Relaxed structures: Cu2InAlO4

Films of Cu2InAlO4 with (010) faces were cut to different thicknesses. Each has the bulk's composition, and bare surfaces. Indices refer to the conventional cell of the ordered crystal (C2/m). On the hexagonal axes of the simpler crystal in which Al and In aren't told apart, (010) is of the type {11-20}. The in-plane lattice was held at the bulk's, and all atoms relaxed.

The (010) surface of Cu2InAlO4 (C2/m), 4.6 Å film, relaxed in PBE (VASP):
24
Lattice="5.4898 0 0 -1.6678 11.5297 0 0 0 16.0971" pbc="T T F"
O 3.353 4.813 6.387
O 0.469 6.716 6.387
In 0 0 6.497
O 3.705 1.078 6.602
Cu 3.548 2.938 6.558
Cu 0.274 8.592 6.558
O 0.117 10.452 6.602
Al 1.911 5.765 6.747
Al 2.745 0 8.049
O 1.181 1.053 8.049
Cu 1.212 2.873 8.049
O 1.072 4.721 8.049
In -0.834 5.765 8.049
O 2.75 6.809 8.049
Cu 2.61 8.656 8.049
O 2.641 10.477 8.049
Al 1.911 5.765 9.35
O 3.705 1.078 9.495
Cu 3.548 2.938 9.539
Cu 0.274 8.592 9.539
O 0.117 10.452 9.495
In 0 0 9.6
O 3.353 4.813 9.71
O 0.469 6.716 9.71

The (010) surface of Cu2InAlO4 (C2/m), 6.2 Å film, relaxed in PBE (VASP):
32
Lattice="5.4898 0 0 -1.6678 11.5297 0 0 0 17.6456" pbc="T T F"
O 3.298 4.822 6.417
O 0.524 6.708 6.417
In 0 0 6.517
O 3.689 1.083 6.523
Cu 3.506 2.947 6.547
Cu 0.316 8.583 6.547
O 0.133 10.446 6.523
Al 1.911 5.765 6.992
Al 2.745 0 7.791
In -0.834 5.765 7.865
O 1.15 1.038 8.004
O 2.672 10.492 8.004
Cu 1.133 2.878 8.168
O 1.058 4.737 8.227
O 2.764 6.793 8.227
Cu 2.689 8.652 8.168
O 3.598 1.028 9.419
O 0.224 10.502 9.419
Cu 3.523 2.887 9.478
Cu 0.299 8.643 9.478
O 3.506 4.727 9.641
O 0.316 6.803 9.641
In 0 0 9.781
Al 1.911 5.765 9.855
Al 2.745 0 10.653
Cu 1.15 2.818 11.099
O 0.967 4.681 11.122
In -0.834 5.765 11.129
O 2.856 6.848 11.122
Cu 2.672 8.712 11.099
O 1.358 0.943 11.229
O 2.464 10.586 11.229

The (010) surface of Cu2InAlO4 (C2/m), 7.7 Å film, relaxed in PBE (VASP):
40
Lattice="5.4898 0 0 -1.6678 11.5297 0 0 0 19.1941" pbc="T T F"
O 3.324 4.829 6.364
O 0.498 6.701 6.364
In 0 0 6.485
Cu 3.518 2.954 6.573
Cu 0.304 8.576 6.573
O 3.701 1.104 6.659
O 0.121 10.425 6.659
Al 1.911 5.765 6.869
In -0.834 5.765 7.885
Al 2.745 0 8.012
O 1.146 1.046 8.007
O 2.676 10.484 8.007
Cu 1.18 2.882 8.139
Cu 2.642 8.648 8.139
O 1.104 4.739 8.153
O 2.718 6.791 8.153
In 0 0 9.597
O 3.537 0.986 9.597
Cu 3.556 2.869 9.597
O 3.579 4.752 9.597
Al 1.911 5.765 9.597
O 0.243 6.777 9.597
Cu 0.266 8.661 9.597
O 0.285 10.544 9.597
O 1.104 4.739 11.041
O 2.718 6.791 11.041
Cu 1.18 2.882 11.055
Cu 2.642 8.648 11.055
Al 2.745 0 11.182
O 1.146 1.046 11.187
O 2.676 10.484 11.187
In -0.834 5.765 11.309
Al 1.911 5.765 12.326
O 3.701 1.104 12.535
O 0.121 10.425 12.535
Cu 3.518 2.954 12.622
Cu 0.304 8.576 12.622
In 0 0 12.709
O 3.324 4.829 12.83
O 0.498 6.701 12.83
